Relaxed structures: MgC2

Biaxial strain was applied to MgC2 in the (100) plane. Positive strain is tensile. The atoms and the rest of the lattice relaxed, so that the only stress is the imposed one.

MgC2 (P42/mnm), -1.5% biaxial strain in the (100) plane, relaxed in HSE06 (VASP):
{"group": "Pnnm", "cell": {"a": 3.867, "b": 3.992, "c": 4.868}, "sites": [["C", "4g", 0.1093, 0.8857, 0.5], ["Mg", "2a", 0, 0, 0]]}

MgC2 (P42/mnm), -1.5% biaxial strain in the (100) plane, relaxed in PBEsol (Quantum ESPRESSO):
{"group": "Pnnm", "cell": {"a": 3.863, "b": 3.991, "c": 4.835}, "sites": [["C", "4g", 0.1099, 0.8841, 0.5], ["Mg", "2a", 0, 0, 0]]}

MgC2 (P42/mnm), -1.5% biaxial strain in the (100) plane, relaxed in r2SCAN (VASP):
{"group": "Pnnm", "cell": {"a": 3.873, "b": 4.002, "c": 4.848}, "sites": [["C", "4g", 0.109, 0.8853, 0.5], ["Mg", "2a", 0, 0, 0]]}

MgC2 (P42/mnm), +1.5% biaxial strain in the (100) plane, relaxed in HSE06 (VASP):
{"group": "Pnnm", "cell": {"a": 3.861, "b": 3.985, "c": 5.016}, "sites": [["C", "4g", 0.1097, 0.8857, 0.5], ["Mg", "2a", 0, 0, 0]]}

MgC2 (P42/mnm), +1.5% biaxial strain in the (100) plane, relaxed in PBEsol (Quantum ESPRESSO):
{"group": "Pnnm", "cell": {"a": 3.854, "b": 3.98, "c": 4.983}, "sites": [["C", "4g", 0.1105, 0.8841, 0.5], ["Mg", "2a", 0, 0, 0]]}

MgC2 (P42/mnm), +1.5% biaxial strain in the (100) plane, relaxed in r2SCAN (VASP):
{"group": "Pnnm", "cell": {"a": 3.865, "b": 3.991, "c": 4.995}, "sites": [["C", "4g", 0.1094, 0.8852, 0.5], ["Mg", "2a", 0, 0, 0]]}

MgC2 (P42/mnm), +3% biaxial strain in the (100) plane, relaxed in HSE06 (VASP):
{"group": "Pnnm", "cell": {"a": 3.799, "b": 4.043, "c": 5.09}, "sites": [["C", "4g", 0.1072, 0.8837, 0.5], ["Mg", "2a", 0, 0, 0]]}

MgC2 (P42/mnm), +3% biaxial strain in the (100) plane, relaxed in PBEsol (Quantum ESPRESSO):
{"group": "Pnnm", "cell": {"a": 3.788, "b": 4.039, "c": 5.056}, "sites": [["C", "4g", 0.1077, 0.8818, 0.5], ["Mg", "2a", 0, 0, 0]]}

MgC2 (P42/mnm), +3% biaxial strain in the (100) plane, relaxed in r2SCAN (VASP):
{"group": "Pnnm", "cell": {"a": 3.799, "b": 4.05, "c": 5.069}, "sites": [["C", "4g", 0.1065, 0.8828, 0.5], ["Mg", "2a", 0, 0, 0]]}

MgC2 (P42/mnm), +3% biaxial strain in the (100) plane, other dimensions held, relaxed in HSE06 (VASP):
{"group": "Pnnm", "cell": {"a": 3.926, "b": 4.043, "c": 5.09}, "sites": [["C", "4g", 0.1086, 0.8873, 0.5], ["Mg", "2a", 0, 0, 0]]}

MgC2 (P42/mnm), +3% biaxial strain in the (100) plane, other dimensions held, relaxed in PBEsol (Quantum ESPRESSO):
{"group": "Pnnm", "cell": {"a": 3.921, "b": 4.039, "c": 5.056}, "sites": [["C", "4g", 0.1095, 0.8859, 0.5], ["Mg", "2a", 0, 0, 0]]}

MgC2 (P42/mnm), +3% biaxial strain in the (100) plane, other dimensions held, relaxed in r2SCAN (VASP):
{"group": "Pnnm", "cell": {"a": 3.932, "b": 4.05, "c": 5.069}, "sites": [["C", "4g", 0.1084, 0.8869, 0.5], ["Mg", "2a", 0, 0, 0]]}
